Relaxed structures: Sc2BiS

In Sc2BiS, a fraction x of the Bi atoms was replaced by Sb. Every composition used one cell of 12 atoms with 3 of these sites, and the atoms and the lattice relaxed.

Sc2BiS (C2/m), relaxed in r2SCAN+SOC (our DFT code):
{"group": "C2/m", "cell": {"a": 6.749, "b": 3.898, "c": 7.02, "beta": 108.7}, "sites": [["Bi", "2a", 0, 0, 0], ["S", "2d", 0, 0.5, 0.5], ["Sc", "4i", 0.2366, 0, 0.71]]}

Sc2BiS (C2/m), relaxed in AM05 (SIESTA):
{"group": "C2/m", "cell": {"a": 6.576, "b": 3.799, "c": 7.16, "beta": 107.85}, "sites": [["Bi", "2a", 0, 0, 0], ["S", "2d", 0, 0.5, 0.5], ["Sc", "4i", 0.2328, 0, 0.6982]]}

Sc6Bi2SbS3 (C2/m), relaxed in r2SCAN+SOC (our DFT code):
{"group": "C2/m", "cell": {"a": 6.742, "b": 11.676, "c": 6.978, "beta": 108.8}, "sites": [["Bi", "4g", 0, 0.3335, 0], ["S", "2d", 0, 0.5, 0.5], ["S", "4h", 0, 0.168, 0.5], ["Sb", "2a", 0, 0, 0], ["Sc", "4i", 0.2328, 0, 0.7136], ["Sc", "8j", 0.2403, 0.3358, 0.7133]]}

Sc6Bi2SbS3 (C2/m), relaxed in MS1 (VASP):
{"group": "C2/m", "cell": {"a": 6.754, "b": 11.685, "c": 7.02, "beta": 108.68}, "sites": [["Bi", "4g", 0, 0.3341, 0], ["S", "2d", 0, 0.5, 0.5], ["S", "4h", 0, 0.1683, 0.5], ["Sb", "2a", 0, 0, 0], ["Sc", "4i", 0.2308, 0, 0.7147], ["Sc", "8j", 0.2414, 0.3352, 0.7146]]}

Sc6Bi2SbS3 (C2/m), relaxed in HSE06 (our DFT code):
{"group": "C2/m", "cell": {"a": 6.733, "b": 11.661, "c": 6.945, "beta": 108.87}, "sites": [["Bi", "4g", 0, 0.3335, 0], ["S", "2d", 0, 0.5, 0.5], ["S", "4h", 0, 0.168, 0.5], ["Sb", "2a", 0, 0, 0], ["Sc", "4i", 0.2329, 0, 0.7144], ["Sc", "8j", 0.2407, 0.3358, 0.7141]]}

Sc6Bi2SbS3 (C2/m), relaxed in AM05 (SIESTA):
{"group": "C2/m", "cell": {"a": 6.641, "b": 11.502, "c": 6.984, "beta": 108.49}, "sites": [["Bi", "4g", 0, 0.3335, 0], ["S", "2d", 0, 0.5, 0.5], ["S", "4h", 0, 0.1681, 0.5], ["Sb", "2a", 0, 0, 0], ["Sc", "4i", 0.231, 0, 0.7077], ["Sc", "8j", 0.2384, 0.3357, 0.7077]]}

Sc6BiSb2S3 (C2/m), relaxed in PBEsol (our DFT code):
{"group": "C2/m", "cell": {"a": 6.612, "b": 11.452, "c": 6.909, "beta": 108.61}, "sites": [["Bi", "2a", 0, 0, 0], ["S", "2d", 0, 0.5, 0.5], ["S", "4h", 0, 0.1652, 0.5], ["Sb", "4g", 0, 0.3331, 0], ["Sc", "4i", 0.2421, 0, 0.7121], ["Sc", "8j", 0.235, 0.3311, 0.7119]]}

Sc6BiSb2S3 (C2/m), relaxed in HSE06 (our DFT code):
{"group": "C2/m", "cell": {"a": 6.719, "b": 11.637, "c": 6.905, "beta": 108.95}, "sites": [["Bi", "2a", 0, 0, 0], ["S", "2d", 0, 0.5, 0.5], ["S", "4h", 0, 0.1654, 0.5], ["Sb", "4g", 0, 0.3332, 0], ["Sc", "4i", 0.2443, 0, 0.717], ["Sc", "8j", 0.2366, 0.3308, 0.7173]]}

Sc6BiSb2S3 (C2/m), relaxed in AM05 (SIESTA):
{"group": "C2/m", "cell": {"a": 6.633, "b": 11.486, "c": 6.927, "beta": 108.62}, "sites": [["Bi", "2a", 0, 0, 0], ["S", "2d", 0, 0.5, 0.5], ["S", "4h", 0, 0.1652, 0.5], ["Sb", "4g", 0, 0.3331, 0], ["Sc", "4i", 0.2423, 0, 0.7117], ["Sc", "8j", 0.2348, 0.3309, 0.7116]]}

Sc2SbS (C2/m), relaxed in r2SCAN (our DFT code):
{"group": "C2/m", "cell": {"a": 6.721, "b": 3.881, "c": 6.902, "beta": 108.95}, "sites": [["S", "2d", 0, 0.5, 0.5], ["Sb", "2a", 0, 0, 0], ["Sc", "4i", 0.2401, 0, 0.72]]}

Sc2SbS (C2/m), relaxed in PBEsol (our DFT code):
{"group": "C2/m", "cell": {"a": 6.601, "b": 3.812, "c": 6.859, "beta": 108.72}, "sites": [["S", "2d", 0, 0.5, 0.5], ["Sb", "2a", 0, 0, 0], ["Sc", "4i", 0.2386, 0, 0.7155]]}

Sc2SbS (C2/m), relaxed in r2SCAN+SOC (our DFT code):
{"group": "C2/m", "cell": {"a": 6.72, "b": 3.881, "c": 6.901, "beta": 108.96}, "sites": [["S", "2d", 0, 0.5, 0.5], ["Sb", "2a", 0, 0, 0], ["Sc", "4i", 0.2401, 0, 0.72]]}

Sc2SbS (C2/m), relaxed in MS1 (VASP):
{"group": "C2/m", "cell": {"a": 6.721, "b": 3.885, "c": 6.937, "beta": 108.85}, "sites": [["S", "2d", 0, 0.5, 0.5], ["Sb", "2a", 0, 0, 0], ["Sc", "4i", 0.2413, 0, 0.721]]}

Sc2SbS (C2/m), relaxed in HSE06 (our DFT code):
{"group": "C2/m", "cell": {"a": 6.705, "b": 3.872, "c": 6.865, "beta": 109.02}, "sites": [["S", "2d", 0, 0.5, 0.5], ["Sb", "2a", 0, 0, 0], ["Sc", "4i", 0.2402, 0, 0.7202]]}

Sc2SbS (C2/m), relaxed in AM05 (SIESTA):
{"group": "C2/m", "cell": {"a": 6.622, "b": 3.824, "c": 6.872, "beta": 108.74}, "sites": [["S", "2d", 0, 0.5, 0.5], ["Sb", "2a", 0, 0, 0], ["Sc", "4i", 0.2386, 0, 0.7155]]}
